Relaxed structures: TlF

In TlF, a fraction x of the Tl atoms was replaced by In. Every composition used one cell of 8 atoms with 4 of these sites, and the atoms and the lattice relaxed.

TlF (P4/nmm), relaxed in LDA (Quantum ESPRESSO):
{"group": "P4/nmm", "origin": 2, "cell": {"a": 3.558, "c": 5.935}, "sites": [["F", "2c", 0.25, 0.25, 0.3625], ["Tl", "2c", 0.25, 0.25, 0.7673]]}

TlF (P4/nmm), relaxed in vdW-DF-cx (SIESTA):
{"group": "P4/nmm", "origin": 2, "cell": {"a": 3.764, "c": 6.075}, "sites": [["F", "2c", 0.25, 0.25, 0.6541], ["Tl", "2c", 0.25, 0.25, 0.242]]}

Tl3InF4 (I4mm), unstable to distortion according to a learned potential, relaxed in rVV10 (our DFT code):
{"group": "I4mm", "cell": {"a": 5.234, "c": 12.346}, "sites": [["F", "2a", 0, 0, 0.0639], ["F", "2a", 0, 0, 0.5682], ["F", "4b", 0, 0.5, 0.4281], ["In", "2a", 0, 0, 0.8791], ["Tl", "2a", 0, 0, 0.3672], ["Tl", "4b", 0, 0.5, 0.1326]]}

TlInF2 (Imma), unstable to distortion according to a learned potential, relaxed in rVV10 (our DFT code):
{"group": "Imma", "cell": {"a": 5.155, "b": 5.191, "c": 12.506}, "sites": [["F", "4e", 0, 0.25, 0.0669], ["F", "4e", 0, 0.25, 0.5624], ["In", "4e", 0, 0.25, 0.3782], ["Tl", "4e", 0, 0.25, 0.8645]]}

TlInF2 (Imma), unstable to distortion according to a learned potential, relaxed in LDA (Quantum ESPRESSO):
{"group": "Imma", "cell": {"a": 4.88, "b": 4.914, "c": 12.066}, "sites": [["F", "4e", 0, 0.25, 0.4368], ["F", "4e", 0, 0.25, 0.9409], ["In", "4e", 0, 0.25, 0.1248], ["Tl", "4e", 0, 0.25, 0.6419]]}

TlInF2 (Imma), unstable to distortion according to a learned potential, relaxed in r2SCAN+rVV10+SOC (our DFT code):
{"group": "Imma", "cell": {"a": 4.973, "b": 5.016, "c": 12.518}, "sites": [["F", "4e", 0, 0.25, 0.0607], ["F", "4e", 0, 0.25, 0.5564], ["In", "4e", 0, 0.25, 0.379], ["Tl", "4e", 0, 0.25, 0.8616]]}

TlInF2 (Imma), unstable to distortion according to a learned potential, relaxed in vdW-DF-cx (SIESTA):
{"group": "Imma", "cell": {"a": 5.133, "b": 5.166, "c": 12.49}, "sites": [["F", "4e", 0, 0.25, 0.4325], ["F", "4e", 0, 0.25, 0.9367], ["In", "4e", 0, 0.25, 0.1225], ["Tl", "4e", 0, 0.25, 0.6353]]}

TlIn3F4 (I4mm), unstable to distortion according to a learned potential, relaxed in rVV10 (our DFT code):
{"group": "I4mm", "cell": {"a": 5.131, "c": 12.449}, "sites": [["F", "2a", 0, 0, 0.4366], ["F", "2a", 0, 0, 0.9318], ["F", "4b", 0, 0.5, 0.0587], ["In", "2a", 0, 0, 0.6248], ["In", "4b", 0, 0.5, 0.3742], ["Tl", "2a", 0, 0, 0.141]]}

InF (P4/nmm), relaxed in r2SCAN+rVV10 (our DFT code):
{"group": "P4/nmm", "origin": 2, "cell": {"a": 3.504, "c": 6.117}, "sites": [["F", "2c", 0.25, 0.25, 0.3899], ["In", "2c", 0.25, 0.25, 0.7614]]}

InF (P4/nmm), relaxed in rVV10 (our DFT code):
{"group": "P4/nmm", "origin": 2, "cell": {"a": 3.613, "c": 6.203}, "sites": [["F", "2c", 0.25, 0.25, 0.3801], ["In", "2c", 0.25, 0.25, 0.7575]]}

InF (P4/nmm), relaxed in LDA (Quantum ESPRESSO):
{"group": "P4/nmm", "origin": 2, "cell": {"a": 3.426, "c": 5.897}, "sites": [["F", "2c", 0.25, 0.25, 0.3849], ["In", "2c", 0.25, 0.25, 0.7696]]}

InF (P4/nmm), relaxed in r2SCAN+rVV10+SOC (our DFT code):
{"group": "P4/nmm", "origin": 2, "cell": {"a": 3.503, "c": 6.113}, "sites": [["F", "2c", 0.25, 0.25, 0.3901], ["In", "2c", 0.25, 0.25, 0.7616]]}

InF (P4/nmm), relaxed in vdW-DF-cx (SIESTA):
{"group": "P4/nmm", "origin": 2, "cell": {"a": 3.574, "c": 6.177}, "sites": [["F", "2c", 0.25, 0.25, 0.3791], ["In", "2c", 0.25, 0.25, 0.7607]]}
